TiFePd3Ni3 (P-4m2)

TiFePd3Ni3 was modelled from MnFePd3Ni3 (P-4m2; itself made from Ni3Fe by substitution) by replacing Mn by Ti.

Method
PBEsol: plane-wave DFT (VASP), gave the structure
SevenNet-l3i5: machine-learned potential, relaxed for itself

Computing times, on virtual CPUs of a shared server
Method | k-points | One run
PBEsol (VASP) | 10×10×5 | 3.6 min on 4 CPUs
SevenNet-l3i5 | n/a | under 1 s on 1 CPU
One run is the wall time to compute the 8-atom cell from scratch, at fixed geometry with those k-points, plus any analysis of its bands, orbitals and charges, which differs between methods.

The density of states is a broadened average over interpolated bands, and can be 20% or more from the value at the Fermi level itself. Bulk TiFePd3Ni3 was computed with parallel spins. At its relaxed geometry under PBEsol, one antiparallel start ends within 15 meV per magnetic atom, so the true order is left open.

Structure
Tetragonal, P-4m2 (No. 115), with a = 3.704 Å, c = 7.381 Å
Ti 1d (0, 0, 1/2)
Fe 1a (0, 0, 0)
Ni 1b (1/2, 1/2, 0), 2g (1/2, 0, 0.235)
Pd 2g (0, 1/2, 0.239), 1c (1/2, 1/2, 1/2)

Properties
Property | PBEsol | SevenNet-l3i5
Formation energy (eV/atom) | −0.300 | −0.305
Spin moment per atom (μB) | 0.63 | n/a
Volume per atom (Å³) | 12.66 | 13.23
Bulk modulus (GPa) | n/a | 180
Density of states at E_F (states/eV per atom) | 0.50 | n/a

It has no band gap in PBEsol.

Stability
At 0 K, SevenNet-l3i5 finds no imaginary vibration in a supercell of 32 atoms.